Relaxed structures: F

Hydrostatic pressure was applied to F. The atoms and the lattice relaxed at each pressure.

F (I4/m), relaxed in r2SCAN+D3(BJ) (VASP):
{"group": "I4/m", "cell": {"a": 8.849, "c": 2.949}, "sites": [["F", "8h", 0.0105, 0.6878, 0], ["F", "8h", 0.1098, 0.2068, 0]]}

F (I4/m), relaxed in rev-vdW-DF2 (VASP):
{"group": "I4/m", "cell": {"a": 9.029, "c": 2.999}, "sites": [["F", "8h", 0.0015, 0.3094, 0], ["F", "8h", 0.116, 0.1995, 0]]}

F (I4/m), relaxed in vdW-DF-cx (SIESTA):
{"group": "I4/m", "cell": {"a": 9.12, "c": 3.041}, "sites": [["F", "8h", 0.0044, 0.6916, 0], ["F", "8h", 0.1107, 0.2016, 0]]}

F (I4/m), at 2 GPa, relaxed in r2SCAN+D3(BJ) (VASP):
{"group": "I4/m", "cell": {"a": 8.515, "c": 2.789}, "sites": [["F", "8h", 0.0123, 0.6859, 0], ["F", "8h", 0.1108, 0.2023, 0]]}

F (I4/m), at 2 GPa, relaxed in rev-vdW-DF2 (VASP):
{"group": "I4/m", "cell": {"a": 8.611, "c": 2.817}, "sites": [["F", "8h", 0.0008, 0.6879, 0], ["F", "8h", 0.1179, 0.1953, 0]]}

F (I4/m), at 2 GPa, relaxed in vdW-DF-cx (SIESTA):
{"group": "I4/m", "cell": {"a": 8.683, "c": 2.842}, "sites": [["F", "8h", 0.0064, 0.6898, 0], ["F", "8h", 0.1132, 0.1964, 0]]}

F (I4/m), at 4 GPa, relaxed in r2SCAN+D3(BJ) (VASP):
{"group": "I4/m", "cell": {"a": 8.331, "c": 2.706}, "sites": [["F", "8h", 0.014, 0.6849, 0], ["F", "8h", 0.1111, 0.2001, 0]]}

F (I4/m), at 4 GPa, relaxed in rev-vdW-DF2 (VASP):
{"group": "I4/m", "cell": {"a": 8.399, "c": 2.73}, "sites": [["F", "8h", 0.0035, 0.6866, 0], ["F", "8h", 0.1185, 0.1936, 0]]}

F (I4/m), at 4 GPa, relaxed in vdW-DF-cx (SIESTA):
{"group": "I4/m", "cell": {"a": 8.437, "c": 2.745}, "sites": [["F", "8h", 0.0117, 0.6885, 0], ["F", "8h", 0.1134, 0.196, 0]]}

F (I4/m), at 8 GPa, relaxed in r2SCAN+D3(BJ) (VASP):
{"group": "I4/m", "cell": {"a": 8.1, "c": 2.606}, "sites": [["F", "8h", 0.0151, 0.6834, 0], ["F", "8h", 0.1124, 0.1971, 0]]}

F (I4/m), at 8 GPa, relaxed in rev-vdW-DF2 (VASP):
{"group": "I4/m", "cell": {"a": 8.145, "c": 2.625}, "sites": [["F", "8h", 0.007, 0.685, 0], ["F", "8h", 0.1193, 0.1917, 0]]}

F (I4/m), at 8 GPa, relaxed in vdW-DF-cx (SIESTA):
{"group": "I4/m", "cell": {"a": 8.152, "c": 2.63}, "sites": [["F", "8h", 0.0149, 0.6867, 0], ["F", "8h", 0.1155, 0.1945, 0]]}
